Computed properties of InTeS2 (R-3m)

The starting structure is a calculated one from the Alexandria database (agm002780168).

How was it computed?
Structure relaxed by r2SCAN in our DFT code. Also run on that structure: the hybrid HSE06 (our DFT code). Relaxed separately: PBEsol (our DFT code) and the machine-learned potential SevenNet-l3i5.

Computing times, on virtual CPUs of a shared AMD EPYC server
Method | k-points | One run
r2SCAN (our DFT code) | 11×11×11 | 61 s on 1 CPU
r2SCAN (VASP) | 11×11×11 | not given
PBEsol (our DFT code) | 11×11×11 | 38 s on 1 CPU
TASK (VASP) | 11×11×11 | not given
r2SCAN+D3(BJ)-ATM (our DFT code) | 11×11×11 | 31 s on 1 CPU
HSE06 (our DFT code) | 10×10×10 | 49 s on 8 CPUs
HSEsol (our DFT code) | 10×10×10 | 39 s on 8 CPUs
SevenNet-l3i5 | n/a | under 1 s on 1 CPU
One run is the wall time to compute the 4-atom cell from scratch, at fixed geometry with those k-points, plus any analysis of its bands, orbitals and charges, which differs between methods.

The formation energy's elemental references include the S8 molecule. The Fermi velocity is from interpolated bands, which at times puts it 10 to 20% too low. HSE06 tends to make a metal's bands too wide and its moments too large, so a GGA is often nearer to measurement. The density of states is a broadened average over interpolated bands, and can be 20% or more from the value at the Fermi level itself.

What does the calculation predict?
Formation energy (eV/atom): r2SCAN gives −0.400, PBEsol gives −0.308, SevenNet-l3i5 gives −0.316
Volume per atom (Å³): r2SCAN gives 25.56, PBEsol gives 24.91, SevenNet-l3i5 gives 26.36
Bulk modulus (GPa): PBEsol gives 62
Density of states at E_F (states/eV per atom): r2SCAN gives 0.34, HSE06 gives 0.30, PBEsol gives 0.33
Shear modulus (GPa): PBEsol gives 11
Debye temperature from elasticity (K): PBEsol gives 173
Highest phonon at Γ (cm⁻¹): PBEsol gives 323, SevenNet-l3i5 gives 374
Mean Fermi velocity (10⁵ m/s): r2SCAN gives 5.4, HSE06 gives 6.1, PBEsol gives 5.6

It has no band gap in r2SCAN, and the states at the Fermi level are mainly Te p. It has none in HSE06 or HSEsol either.

What is known of its stability?
At 0 K, PBEsol finds no imaginary vibration at the zone centre, though SevenNet-l3i5 finds it unstable, with imaginary vibration at the zone centre (down to 30i cm⁻¹).

Where are the atoms?
The crystal is trigonal, R-3m (No. 166, hexagonal axes), with a = 3.814 Å, c = 24.348 Å. Its sites are S 6c (0, 0, 0.3919); In 3a (0, 0, 0); Te 3b (0, 0, 1/2).